KNa2YCl6 (R3)

The starting structure is a calculated one from the Alexandria database (agm004958176).

How was it computed?
PBEsol: plane-wave DFT (our DFT code), gave the structure
HSE06: hybrid DFT (VASP), at the PBEsol geometry
PET-OMAD-S: machine-learned potential, relaxed for itself

Computing times, on virtual CPUs of a shared AMD EPYC server
Method | k-points | One run
PBEsol (our DFT code) | 4×4×4 | 25 s on 1 CPU
r2SCAN (our DFT code) | 4×4×4 | 30 s on 1 CPU
TASK (VASP) | 4×4×4 | not given
SOGGA11-X (VASP) | 2×2×2 | not given
HSE06 (VASP) | 2×2×2 | not given
HSE06+BSE (VASP) | 4×4×4 | not given
PET-OMAD-S | n/a | under 1 s on 1 CPU
One run is the wall time to compute the 10-atom cell from scratch, at fixed geometry with those k-points, plus any analysis of its bands, orbitals and charges, which differs between methods. The time of a method with +BSE in its name includes its semilocal bands and screening, but not the run whose gap it borrows.

Where are the atoms?
data_KNa2YCl6
_symmetry_space_group_name_H-M 'R3'
_symmetry_Int_Tables_number 146
_cell_length_a 7.091
_cell_length_b 7.091
_cell_length_c 19.189
_cell_angle_alpha 90
_cell_angle_beta 90
_cell_angle_gamma 120
loop_
_atom_site_label
_atom_site_fract_x
_atom_site_fract_y
_atom_site_fract_z
Na1 0 0 0.2003
Na2 0 0 0.7125
Cl1 0.0229 0.3399 0.1125
Cl2 0.2935 0.3645 0.2708
K1 0 0 0.9996
Y1 0 0 0.5158

What does the calculation predict?
Property | Method and value
Band gap (eV) | PBEsol gives 5.34, HSE06 gives 6.95
Formation energy (eV/atom) | PBEsol gives −2.100, PET-OMAD-S gives −2.085
Volume per atom (Å³) | PBEsol gives 27.85, PET-OMAD-S gives 27.85
Mean static permittivity | PBEsol gives 6.0
Bulk modulus (GPa) | PBEsol gives 19, PET-OMAD-S gives 19
Mean electronic permittivity | PBEsol gives 2.63

In PBEsol the gap is nearly direct; the valence edge is mainly Cl p; the conduction edge is mainly Y d. LDA in the program GPAW disagrees on the volume per atom, giving 25.70 Å³. Local-orbital LDA in the program SIESTA disagrees on the volume per atom, giving 25.73 Å³. Excitons were added by the Bethe-Salpeter equation (HSE06+BSE, in VASP), on PBEsol bands moved rigidly to the gap of HSE06. In tests, such excitons' binding energies lay up to 35% above those of published calculations. The ions are held still. In a polar crystal their screening weakens the real binding, at times severalfold if it is well under 1 eV. The equation's k-mesh and limited bands can put its refractive index 5% off, or 10% near the absorption edge. HSE06's gap is often 1 to 3 eV too narrow in a wide-gap crystal, and about 1 eV in a thin film, which puts the excitons too low by as much, and an index up to 15% too high. In HSE06+BSE, the lowest direct exciton's binding energy is 2.11 eV, the lowest bright exciton's energy is 5.14 eV and the mean refractive index at 589 nm is 1.76. The binding energy counts from the smallest direct gap, and that exciton is dark or weak.

What is known of its stability?
At 0 K, PBEsol finds no imaginary vibration at the zone centre.